Crystal record: Ge7Sn2Si (Imm2)

Ge7Sn2Si was derived from Ge7Si3 (Imm2; itself made from Ge by substitution) by replacing 66.7% of the Si by Sn in an ordered pattern.

Method
The geometry is from PBEsol (GPAW, 550 eV cutoff) under symmetry constraints. Single-point runs followed with r2SCAN+rVV10 (VASP). Values from the machine-learned potential PET-OMat-S follow a separate relaxation.

Computing times, on virtual CPUs of a shared server
Method | k-points | One run
PBEsol (GPAW) | 8×8×8 | 8.4 min on 8 CPUs
r2SCAN+rVV10 (VASP) | 8×8×8 | not given
PET-OMat-S | n/a | under 1 s on 1 CPU
One run is the wall time to compute the 10-atom cell from scratch, at fixed geometry with those k-points, plus any analysis of its bands, orbitals and charges, which differs between methods.

The density of states is a broadened average over interpolated bands, and can be 20% or more from the value at the Fermi level itself.

Structure
The crystal is orthorhombic (Imm2). Its primitive cell in POSCAR format:
Ge7Sn2Si
1.0
4.1162 0 0
0 0 5.8415
-2.0581 -10.2997 -2.9208
Si Sn Ge
1 2 7
Direct
0.5 0.7632 0
0.6013 0.6034 0.2026
0.3987 0.4008 0.7974
0 0.9905 0
0.0991 0.3279 0.1981
0.2003 0.2033 0.4005
0.7057 0.9699 0.4114
0.7997 0.8028 0.5995
0.2943 0.5586 0.5886
0.9009 0.1297 0.8019

Properties
Property | Method and value
Band gap (eV) | PBEsol gives 0.00, r2SCAN+rVV10 gives 0.12
Formation energy (eV/atom) | PBEsol gives 0.043, PET-OMat-S gives 0.047
Volume per atom (Å³) | PBEsol gives 24.77, PET-OMat-S gives 25.89
Bulk modulus (GPa) | PET-OMat-S gives 52
Density of states within 0.4 eV of E_F (states/eV per atom) | PBEsol gives 0.06

It has no band gap in PBEsol, and the states at the Fermi level are mainly Ge p and Ge s.

Stability
At 0 K, PET-OMat-S finds no imaginary vibration in a supercell of 80 atoms. In PBEsol it is unstable against its elements.